Relaxed structures: TiSiC2

In TiSiC2, every Ti atom was replaced by Zr, Hf or Ta. Each began in the structure of TiSiC2, and the atoms and the lattice relaxed within its symmetry.

ZrSiC2 (P3m1), held on the lattice of TiSiC2, relaxed in PBE (VASP):
{"group": "P3m1", "cell": {"a": 3.199, "c": 15.984}, "sites": [["C", "1a", 0, 0, 0.2393], ["C", "1a", 0, 0, 0.533], ["C", "1b", "1/3", "2/3", 0.3852], ["C", "1b", "1/3", "2/3", 0.8666], ["C", "1c", "2/3", "1/3", 0.0511], ["C", "1c", "2/3", "1/3", 0.6781], ["Si", "1a", 0, 0, 0.3522], ["Si", "1a", 0, 0, 0.6483], ["Si", "1b", "1/3", "2/3", 0.4999], ["Zr", "1b", "1/3", "2/3", 0.9975], ["Zr", "1c", "2/3", "1/3", 0.1822], ["Zr", "1c", "2/3", "1/3", 0.8129]]}
